Relaxed structures: WAlO4

Films of WAlO4 with (010) faces were cut to different thicknesses. Each has the bulk's composition, and bare surfaces. Indices refer to the conventional cell of the ordered crystal (P21/c). On the tetragonal axes of the simpler crystal in which Al and W aren't told apart, (010) is of the type {100}. The in-plane lattice was held at the bulk's, and all atoms relaxed.

The (010) surface of WAlO4 (P21/c), 4.5 Å film, relaxed in r2SCAN:
12
Lattice="5.4878 0.003 0 -2.2565 4.8916 0 0 0 17.1023" pbc="T T F"
O 1.264 0.838 6.438
O 2.999 3.351 6.388
W 1.842 2.317 7.292
Al -2.118 4.767 7.589
O 0.051 1.701 8.297
O 1.784 4.154 8.319
O 2.794 1.702 8.806
O -0.96 4.152 8.783
Al 0.626 4.769 9.514
W -0.902 2.315 9.81
O 4.008 0.84 10.664
O 0.255 3.35 10.714

The (010) surface of WAlO4 (P21/c), 4.5 Å film, relaxed in PBEsol:
12
Lattice="5.4856 0 0 -2.2583 4.9015 0 0 0 17.1023" pbc="T T F"
O 1.257 0.85 6.429
O 2.978 3.363 6.371
W 1.842 2.321 7.296
Al -2.119 4.775 7.583
O 0.064 1.703 8.302
O 1.788 4.144 8.331
O 2.807 1.703 8.8
O -0.955 4.144 8.772
Al 0.624 4.775 9.52
W -0.901 2.321 9.806
O 4 0.85 10.674
O 0.236 3.363 10.731

The (010) surface of WAlO4 (P21/c), 6.8 Å film, relaxed in r2SCAN:
18
Lattice="5.4878 0.003 0 -2.2565 4.8916 0 0 0 19.3586" pbc="T T F"
O 1.264 0.907 6.44
O 2.953 3.432 6.432
W 1.776 2.387 7.321
Al -2.24 4.874 7.603
O -0.05 1.741 8.206
O 1.596 4.202 8.288
O 2.745 1.717 8.785
O -1.066 4.216 8.81
Al 2.744 0.001 9.679
W -1.128 2.446 9.679
O 4.297 0.679 10.548
O 0.487 3.177 10.574
O 1.635 0.692 11.071
O 3.281 3.153 11.153
Al 5.471 0.021 11.756
W 1.455 2.507 12.038
O 0.278 1.462 12.926
O 1.968 3.988 12.918

The (010) surface of WAlO4 (P21/c), 6.8 Å film, relaxed in PBEsol:
18
Lattice="5.4856 0 0 -2.2583 4.9015 0 0 0 19.3586" pbc="T T F"
O 1.262 0.915 6.435
O 2.936 3.444 6.421
W 1.773 2.392 7.327
Al -2.247 4.888 7.6
O -0.045 1.757 8.203
O 1.584 4.2 8.287
O 2.751 1.717 8.776
O -1.075 4.225 8.815
Al 2.743 0 9.679
W -1.129 2.451 9.679
O 4.302 0.677 10.543
O 0.477 3.184 10.582
O 1.643 0.701 11.072
O 3.272 3.144 11.156
Al 5.475 0.014 11.758
W 1.454 2.509 12.032
O 0.291 1.457 12.938
O 1.965 3.986 12.924
